TiNbCu2 (P2/m)

The starting structure is that of Ti (P6_3/mmc), with 1/2 of the Ti replaced by Cu and 1/4 of the Ti replaced by Nb in one ordered arrangement.

Quantum ESPRESSO relaxed the cell in PBEsol, with GBRV 1.5 ultrasoft PBEsol pseudopotentials, cutoffs of 45 Ry for the orbitals and 360 Ry for the density, and Gaussian smearing of 0.1 eV. A copy was also relaxed with the machine-learned potential SevenNet-l3i5.

Computing times, on virtual CPUs of a shared server
Method | k-points | One run
PBEsol (Quantum ESPRESSO) | 9×15×5 | 4.3 min on 16 CPUs
r2SCAN (VASP) | 9×15×5 | not given
SevenNet-l3i5 | n/a | under 1 s on 1 CPU
One run is the wall time to compute the 8-atom cell from scratch, at fixed geometry with those k-points, plus any analysis of its bands, orbitals and charges, which differs between methods.

The density of states is a broadened average over interpolated bands, and can be 20% or more from the value at the Fermi level itself.

The crystal is monoclinic (P2/m). Its primitive cell in POSCAR format:
TiNbCu2
1.0
4.7858 0 0.0046
0 2.6524 0
0.0084 0 8.8404
Ti Cu Nb
2 4 2
Direct
0.1904 0.5 0.1242
0.8096 0.5 0.8758
0.3349 0 0.8788
0.3404 0 0.371
0.6651 0 0.1212
0.6596 0 0.629
0.1768 0.5 0.626
0.8232 0.5 0.374

At 0 K, SevenNet-l3i5 finds it unstable against strain.

Method | Formation energy (eV/atom) | Volume per atom (Å³) | Density of states at E_F (states/eV per atom)
PBEsol | −0.008 | 14.03 | 0.81
SevenNet-l3i5 | 0.029 | 14.65 | n/a

It has no band gap in PBEsol, and the states at the Fermi level are mainly Ti d and Nb d.